Relaxed structures: NiCl2

In NiCl2, a fraction x of the Cl atoms was replaced by Br. Every composition used one cell of 12 atoms with 8 of these sites, and the atoms and the lattice relaxed.

Ni2BrCl3 (P1), relaxed in r2SCAN+rVV10:
12
Lattice="-5.3675 3.8616 -0.4772 5.4321 3.9369 0.4188 1.3586 -3.8508 -5.8272" pbc="T T T"
Cl -0.081 1.368 -4.907
Cl 5.319 1.405 -4.459
Br 2.304 3.332 -3.875
Br 2.272 -0.567 -3.845
Ni 0.722 5.843 -2.96
Ni 0.69 1.944 -2.931
Cl -0.815 0.646 -1.98
Cl -0.782 4.545 -2.009
Cl -3.932 2.521 -1.436
Cl 1.468 2.559 -0.988
Ni 0.025 3.919 -0.063
Ni -0.008 0.02 -0.034

Ni2BrCl3 (P1), relaxed in rVV10 (doubtful: it relaxed to a cell whose proportions differ from the given one's by over 8%):
12
Lattice="-5.1958 4.0689 -0.4839 5.2414 4.1229 0.4106 1.3295 -4.0376 -5.9089" pbc="T T T"
Cl -0.104 1.431 -4.98
Cl 5.115 1.458 -4.532
Br 2.236 -0.593 -3.907
Br 2.259 3.503 -3.944
Ni 0.668 2.042 -2.978
Ni 0.69 6.137 -3.015
Cl -0.818 0.686 -2.004
Cl -0.796 4.782 -2.04
Cl -3.776 2.677 -1.461
Cl 1.443 2.704 -1.014
Ni 0.014 4.116 -0.072
Ni -0.009 0.02 -0.036

Ni4Br5Cl3 (P1), relaxed in rVV10:
12
Lattice="-5.3721 4.085 -0.5995 5.4258 4.1457 0.4724 1.2908 -4.0184 -6.0212" pbc="T T T"
Ni 1.359 4.2 -6.132
Br -0.245 1.538 -5.144
Cl 5.33 1.525 -4.535
Br 2.304 3.514 -4.058
Br 2.229 -0.504 -4.002
Ni -4.71 2.084 -3.612
Ni 0.66 2.121 -3.034
Br -0.871 4.731 -2.183
Br -0.947 0.666 -2.042
Cl -3.944 2.692 -1.608
Cl 1.492 2.702 -1.046
Ni 0.038 4.091 -0.095

Ni2Br3Cl (P1), relaxed in r2SCAN+rVV10:
12
Lattice="-5.5615 3.9398 -0.5408 5.6169 4.005 0.4767 1.359 -3.9214 -5.9912" pbc="T T T"
Br -0.148 1.458 -5.075
Br 5.441 1.491 -4.566
Br 2.3 -0.56 -3.951
Br 2.328 3.412 -3.983
Ni -4.877 2.002 -3.5
Ni 0.712 2.035 -2.991
Br -0.881 0.591 -2.064
Br -0.853 4.563 -2.096
Cl -4.088 2.563 -1.52
Cl 1.501 2.595 -1.012
Ni 0.079 7.912 -0.078
Ni 0.051 3.94 -0.046

Ni2Br3Cl (P1), relaxed in rVV10:
12
Lattice="-5.4082 4.1076 -0.5542 5.4496 4.1558 0.4728 1.3302 -4.0686 -6.0853" pbc="T T T"
Br -0.182 1.515 -5.161
Br 5.247 1.539 -4.648
Br 2.297 3.556 -4.062
Br 2.277 -0.576 -4.022
Ni -4.738 2.097 -3.558
Ni 0.691 2.121 -3.045
Br -0.894 0.621 -2.093
Br -0.873 4.753 -2.134
Cl -3.935 2.688 -1.555
Cl 1.494 2.712 -1.041
Ni 0.044 4.094 -0.055
Ni 0.065 8.225 -0.096

NiBr2 (P21/c), relaxed in r2SCAN+rVV10:
{"group": "P2_1/c", "cell": {"a": 5.693, "b": 3.997, "c": 6.265, "beta": 97.65}, "sites": [["Br", "4e", 0.2352, 0.143, 0.3214], ["Ni", "2a", 0, 0, 0]]}

NiBr2 (P21/c), relaxed in rVV10:
{"group": "P2_1/c", "cell": {"a": 5.548, "b": 4.142, "c": 6.362, "beta": 96.9}, "sites": [["Br", "4e", 0.2423, 0.1431, 0.3204], ["Ni", "2a", 0, 0, 0]]}
